Relaxed structures: NaBiSe2

In NaBiSe2, a fraction x of the Bi atoms was replaced by Sb. Every composition used one cell of 16 atoms with 4 of these sites, and the atoms and the lattice relaxed.

NaSbSe2 (Fd-3m), relaxed in PBE (GPAW):
{"group": "Fd-3m", "origin": 2, "cell": {"a": 11.889}, "sites": [["Na", "16d", 0, 0, 0.5], ["Sb", "16c", 0, 0, 0], ["Se", "32e", 0.0051, 0.0051, 0.2449]]}
